Relaxed structures: RbAuC2N2

Biaxial strain was applied to RbAuC2N2 in the (0001) plane. Positive strain is tensile. The atoms and the rest of the lattice relaxed, so that the only stress is the imposed one.

RbAuC2N2 (R-3), -1.6% biaxial strain in the (0001) plane, relaxed in PBE (VASP):
{"group": "R-3", "cell": {"a": 7.889, "c": 26.763}, "sites": [["Au", "9d", 0, 0.5, 0.5], ["C", "18f", 0.0087, 0.5974, 0.4315], ["N", "18f", 0.0127, 0.6527, 0.3905], ["Rb", "3a", 0, 0, 0], ["Rb", "6c", 0, 0, 0.3458]]}

RbAuC2N2 (R-3), -0.8% biaxial strain in the (0001) plane, relaxed in PBE (VASP):
{"group": "R-3", "cell": {"a": 7.953, "c": 26.612}, "sites": [["Au", "9d", 0, 0.5, 0.5], ["C", "18f", 0.0083, 0.4103, 0.4313], ["N", "18f", 0.0121, 0.3585, 0.3901], ["Rb", "3a", 0, 0, 0], ["Rb", "6c", 0, 0, 0.3456]]}

RbAuC2N2 (R-3), +0.8% biaxial strain in the (0001) plane, relaxed in PBE (VASP):
{"group": "R-3", "cell": {"a": 8.082, "c": 26.307}, "sites": [["Au", "9d", 0, 0.5, 0.5], ["C", "18f", 0.0076, 0.5992, 0.4308], ["N", "18f", 0.0109, 0.6555, 0.3895], ["Rb", "3a", 0, 0, 0], ["Rb", "6c", 0, 0, 0.3452]]}

RbAuC2N2 (R-3), +1.6% biaxial strain in the (0001) plane, relaxed in PBE (VASP):
{"group": "R-3", "cell": {"a": 8.146, "c": 26.156}, "sites": [["Au", "9d", 0, 0.5, 0.5], ["C", "18f", 0.0073, 0.5997, 0.4306], ["N", "18f", 0.0103, 0.6873, 0.7224], ["Rb", "3a", 0, 0, 0], ["Rb", "6c", 0, 0, 0.345]]}

RbAuC2N2 (R-3), +1.6% biaxial strain in the (0001) plane, other dimensions held, relaxed in PBE (VASP):
{"group": "R-3", "cell": {"a": 8.146, "c": 26.462}, "sites": [["Au", "9d", 0, 0.5, 0.5], ["C", "18f", 0.0071, 0.5979, 0.4311], ["N", "18f", 0.0103, 0.6538, 0.39], ["Rb", "3a", 0, 0, 0], ["Rb", "6c", 0, 0, 0.345]]}
